Relaxed structures: LuF3

One point defect at a time was put into LuF3: Lu vacancy; F interstitial; Cu interstitial. The perfect cell has 32 atoms. Its lattice was held, and the atoms relaxed.

LuF3 (Pm-3m), relaxed in HSE06:
{"group": "Pm-3m", "cell": {"a": 4.283}, "sites": [["F", "3d", 0, 0, 0.5], ["Lu", "1a", 0, 0, 0]]}

A neutral Lu vacancy in LuF3 (Pm-3m), 32-atom cell, spin-polarized, relaxed in HSE06:
31
Lattice="8.5659 0 0 0 8.5659 0 0 0 8.5659" pbc="T T T"
F 6.11 4.678 0.071
F 1.774 4.546 0.174
Lu 8.192 4.281 0.371
F 7.436 2.2 0.599
F 7.962 6.36 1.127
F 4.558 0.175 1.769
F 4.093 4.448 2.136
F 0.6 7.432 2.198
F 8.489 3.882 2.452
F 2.453 8.494 3.867
Lu 4.623 8.565 3.936
F 6.791 8.389 4.008
F 4.448 2.139 4.091
F 4.468 6.426 4.113
Lu 4.281 4.282 4.279
Lu 0.373 8.193 4.278
F 2.138 4.094 4.446
F 6.424 4.117 4.469
F 0.175 1.774 4.551
Lu 8.564 3.942 4.621
F 0.072 6.112 4.679
F 4.686 0.072 6.106
F 1.151 7.961 6.345
F 4.114 4.47 6.423
F 8.388 4.014 6.788
F 2.209 0.603 7.425
F 6.366 1.129 7.958
Lu 4.288 0.371 8.187
F 4.014 6.789 8.385
F 3.885 2.451 8.487
Lu 3.941 4.621 8.562

A neutral Lu vacancy in LuF3 (Pm-3m), 32-atom cell, spin-polarized, relaxed in PBEsol:
31
Lattice="8.5151 0 0 0 8.5151 0 0 0 8.5151" pbc="T T T"
F 6.074 4.68 0.053
F 1.763 4.539 0.171
Lu 8.142 4.256 0.369
F 7.392 2.243 0.632
F 7.88 6.268 1.12
F 4.54 0.175 1.757
F 4.077 4.42 2.12
F 0.637 7.388 2.241
F 8.458 3.83 2.438
F 2.442 8.456 3.827
Lu 4.605 8.514 3.904
F 6.753 8.338 3.969
F 4.421 2.124 4.071
F 4.439 6.389 4.088
Lu 4.258 4.256 4.252
Lu 0.374 8.14 4.253
F 2.125 4.076 4.417
F 6.39 4.092 4.433
F 0.176 1.761 4.537
Lu 0 3.908 4.601
F 0.057 6.071 4.679
F 4.682 0.058 6.067
F 1.125 7.877 6.265
F 4.094 4.437 6.385
F 8.34 3.972 6.749
F 2.244 0.633 7.387
F 6.271 1.122 7.874
Lu 4.258 0.373 8.136
F 3.976 6.751 8.334
F 3.834 2.441 8.451
Lu 3.91 4.604 8.51

A neutral Lu vacancy in LuF3 (Pm-3m), 32-atom cell, spin-polarized, relaxed in r2SCAN:
31
Lattice="8.5306 0 0 0 8.5306 0 0 0 8.5306" pbc="T T T"
F 6.072 4.685 0.061
F 1.75 4.554 0.181
Lu 8.142 4.263 0.384
F 7.37 2.23 0.644
F 7.88 6.296 1.157
F 4.563 0.182 1.746
F 4.072 4.433 2.126
F 0.649 7.366 2.228
F 8.465 3.842 2.454
F 2.456 8.469 3.832
Lu 4.622 8.529 3.903
F 6.78 8.345 3.966
F 4.435 2.129 4.071
F 4.453 6.4 4.091
Lu 4.264 4.264 4.262
Lu 0.388 8.143 4.259
F 2.128 4.074 4.432
F 6.399 4.096 4.453
F 0.183 1.75 4.556
Lu 8.529 3.908 4.619
F 0.063 6.074 4.685
F 4.692 0.06 6.069
F 1.174 7.879 6.285
F 4.094 4.454 6.397
F 8.344 3.972 6.776
F 2.239 0.65 7.359
F 6.3 1.16 7.875
Lu 4.268 0.385 8.139
F 3.972 6.777 8.342
F 3.845 2.454 8.463
Lu 3.907 4.62 8.527

A neutral F interstitial in LuF3 (Pm-3m), 32-atom cell, spin-polarized, relaxed in HSE06:
33
Lattice="8.5659 0 0 0 8.5659 0 0 0 8.5659" pbc="T T T"
F 4.287 2.077 -0.001
F 8.565 2.077 0
Lu 0.002 4.217 0
Lu 4.285 4.235 0
F 6.428 4.192 0.004
F 0.005 6.36 0
F 4.281 6.36 0.001
Lu 0.002 8.502 0
Lu 4.285 8.484 0
F 6.428 8.527 0.004
F 0.004 4.228 2.144
F 4.28 4.418 2.137
F 4.28 8.301 2.137
F 0.004 8.491 2.144
F 4.284 2.077 3.343
F 0.002 2.077 4.282
F 2.146 4.165 4.286
Lu 4.282 4.237 4.283
F 6.418 4.158 4.28
Lu 8.565 4.214 4.283
F 4.284 6.36 4.282
F 8.561 6.36 4.283
Lu 4.282 8.482 4.283
Lu 8.565 8.505 4.283
F 2.146 8.554 4.286
F 6.418 8.561 4.28
F 4.265 2.077 5.228
F 8.563 4.228 6.422
F 4.289 4.42 6.429
F 4.289 8.299 6.429
F 8.563 8.492 6.422
F 2.142 4.186 8.56
F 2.142 8.533 8.56

A neutral Cu interstitial in LuF3 (Pm-3m), 32-atom cell, spin-polarized, relaxed in HSE06:
{"group": "Pm-3m", "cell": {"a": 8.566}, "sites": [["Cu", "1a", 0, 0, 0], ["F", "12i", 0, 0.2542, 0.2542], ["F", "12j", 0.2513, 0.2513, 0.5], ["Lu", "8g", 0.2507, 0.2507, 0.2507]]}

A neutral Cu interstitial in LuF3 (Pm-3m), 32-atom cell, spin-polarized, relaxed in PBEsol:
{"group": "Pm-3m", "cell": {"a": 8.515}, "sites": [["Cu", "1a", 0, 0, 0], ["F", "12i", 0, 0.2538, 0.2538], ["F", "12j", 0.251, 0.251, 0.5], ["Lu", "8g", 0.2504, 0.2504, 0.2504]]}

A neutral Cu interstitial in LuF3 (Pm-3m), 32-atom cell, spin-polarized, relaxed in r2SCAN:
{"group": "Pm-3m", "cell": {"a": 8.531}, "sites": [["Cu", "1a", 0, 0, 0], ["F", "12i", 0, 0.254, 0.254], ["F", "12j", 0.2511, 0.2511, 0.5], ["Lu", "8g", 0.2505, 0.2505, 0.2505]]}
